Computed properties of ZrTa2SnSe8 (P2/m)

ZrTa2SnSe8 was modelled from HfTa2SnSe8 (P2/m; itself made from SnSe2 by substitution) by replacing Hf by Zr.

Method
We optimised the atoms and lattice with plane-wave r2SCAN+rVV10 in VASP, keeping the symmetry. For comparison we relaxed it with rev-vdW-DF2 (VASP).

Computing times, on virtual CPUs of a shared AMD EPYC server
Method | k-points | One run
r2SCAN+rVV10 (VASP) | 4×8×3 | 3.6 min on 4 CPUs
rev-vdW-DF2 (VASP) | 4×8×3 | 2.4 min on 4 CPUs
r2SCAN (VASP) | 4×8×3 | 9.6 min on 1 CPU
HSE06 (VASP) | 2×5×2 | 7.9 min on 16 CPUs
One run is the wall time to compute the 12-atom cell from scratch, at fixed geometry with those k-points, plus any analysis of its bands, orbitals and charges, which differs between methods.

Structure
{"space_group": "P2/m (No. 10)", "abc_angstrom": [8.938, 3.661, 9.114], "angles": [90, 94.2, 90], "sites": [["Se", "2n", 0.4738, 0.5, 0.2708], ["Se", "2m", 0.7042, 0, 0.0371], ["Se", "2n", 0.0443, 0.5, 0.2126], ["Se", "2m", 0.1966, 0, 0.5579], ["Sn", "1g", 0.5, 0, 0.5], ["Zr", "1a", 0, 0, 0], ["Ta", "2n", 0.7516, 0.5, 0.2411]]}

Zr has 6 Se at 2.67 to 2.69 Å; Ta has 6 Se at 2.52 to 2.65 Å; Sn has 6 Se at 2.77 to 2.80 Å.

Properties
Property | Method and value
Formation energy (eV/atom) | r2SCAN+rVV10 gives −0.940, rev-vdW-DF2 gives −0.811
Volume per atom (Å³) | r2SCAN+rVV10 gives 24.79, rev-vdW-DF2 gives 24.43

It has no band gap in r2SCAN+rVV10.